Computed properties of Na2RbPS4 (I-42m)

Na2RbPS4 was built from Na2TlPS4 (I-42m) by replacing Tl by Rb.

Structure relaxed by r2SCAN in our DFT code. Also run on that structure: the hybrid HSE06 (VASP). Relaxed separately: PBEsol (our DFT code) and the machine-learned potential PET-OMat-S.

Computing times, on virtual CPUs of a shared AMD EPYC server
Method | k-points | One run
r2SCAN (our DFT code) | 5×5×5 | 42 s on 1 CPU
PBEsol (our DFT code) | 5×5×5 | 24 s on 1 CPU
r2SCAN+SOC (our DFT code) | 5×5×5 | 61 s on 1 CPU
DD-r2SCANH (our DFT code) | 3×3×3 | 1.7 min on 1 CPU
HSE06 (VASP) | 3×3×3 | not given
PET-OMat-S | n/a | under 1 s on 1 CPU
One run is the wall time to compute the 8-atom cell from scratch, at fixed geometry with those k-points, plus any analysis of its bands, orbitals and charges, which differs between methods. One run of DD-r2SCANH (our DFT code) leaves out the run for its permittivity. Semilocal runs correct the energies, forces and stresses of HSE06 (VASP) for a coarse k-mesh, and a single run's time leaves them out.

The formation energy's elemental references include orthorhombic P and the S8 molecule. The HSE06 k-mesh is coarse, which can put its gap about 0.05 eV off.

The crystal is tetragonal, I-42m (No. 121), with a = 7.039 Å, c = 8.365 Å. Its sites are Na 4d (0, 1/2, 1/4); P 2b (0, 0, 1/2); S 8i (0.171, 0.171, 0.362); Rb 2a (0, 0, 0). P has 4 S at 2.05 Å.

At 0 K, r2SCAN finds no imaginary vibration at the zone centre, though PET-OMat-S finds a vibration that is very soft or unstable.

Property | r2SCAN | HSE06 | PBEsol | PET-OMat-S
Band gap (eV) | 3.04 | 3.83 | 2.53 | n/a
Formation energy (eV/atom) | −1.116 | n/a | −0.948 | −0.936
Volume per atom (Å³) | 25.90 | n/a | 25.40 | 26.72
Mean static permittivity | 6.7 | n/a | 7.4 | n/a
Bulk modulus (GPa) | n/a | n/a | 24 | 22
Harmonic-mean electron mass (m_e) | 0.741 | 0.701 | 0.722 | n/a
Harmonic-mean hole mass (m_e) | 1.65 | 1.57 | 1.92 | n/a
Long-wavelength refractive index | 1.84 | n/a | 1.92 | n/a
Shear modulus (GPa) | n/a | n/a | 10 | 10

In r2SCAN the gap is direct; the valence edge is mainly S p; the conduction edge is mainly S p and P s. The hybrid DD-r2SCANH in our DFT code disagrees on the band gap, giving 5.04 eV.